Relaxed structures: ZrTi2Cr2N5

The amount of C in ZrTi2Cr2N5 was varied, by putting it in place of one N atom (next to 3 Ti and 3 Zr) in cells of 30 and 10 atoms. In each cell the atoms and the lattice relaxed.

C substituting for N (next to 3 Ti and 3 Zr) in ZrTi2Cr2N5 (R3m), 6.67% C, spin-polarized, relaxed in PBEsol:
30
Lattice="-4.5376 2.6192 0.0003 -0.0005 -5.2393 0.0003 1.5116 0.8727 12.0152" pbc="T T T"
Cr -1.512 -2.619 0.046
Cr 0 0.001 0.05
Cr -3.024 -0.001 0.05
N -3.025 -1.745 1.101
N -0.002 -1.748 1.101
N -1.511 0.872 1.101
Ti -3.024 1.747 2.25
Ti -0.001 -3.492 2.274
Ti -1.512 -0.874 2.274
N -1.516 -2.622 3.48
N -3.025 0.004 3.479
N 0.003 -0.002 3.479
Ti -3.026 -1.769 4.708
Ti 0.018 -1.736 4.707
Ti -1.532 0.884 4.708
N -0.001 -3.493 5.885
N -1.513 -0.874 5.885
C -3.026 1.746 5.894
Zr -1.513 -2.62 7.285
Zr -3.026 -0.001 7.284
Zr -0.001 -0.001 7.284
N -3.026 -1.754 8.689
N 0.005 -1.744 8.689
N -1.519 0.876 8.688
Cr -0.001 -3.494 9.703
Cr -1.514 -0.874 9.703
Cr -3.026 1.746 9.706
N -1.512 -2.619 10.903
N -3.026 -0.004 10.903
N -0.004 0.001 10.902

C substituting for N (next to 3 Ti and 3 Zr) in ZrTi2Cr2N5 (R3m), 20% C, spin-polarized, relaxed in PBEsol:
10
Lattice="1.5182 -2.6297 0 -3.0365 0 0 1.5182 -0.8766 -12.0458" pbc="T T T"
Cr -1.518 -0.877 -11.995
N 1.518 -2.63 -10.95
Ti 0 -1.753 -9.795
N -1.518 -0.877 -8.587
Ti 1.518 -2.63 -7.328
C 0 -1.753 -6.143
Zr -1.518 -0.877 -4.742
N 1.518 -2.63 -3.318
Cr 0 -1.753 -2.289
N -1.518 -0.877 -1.104
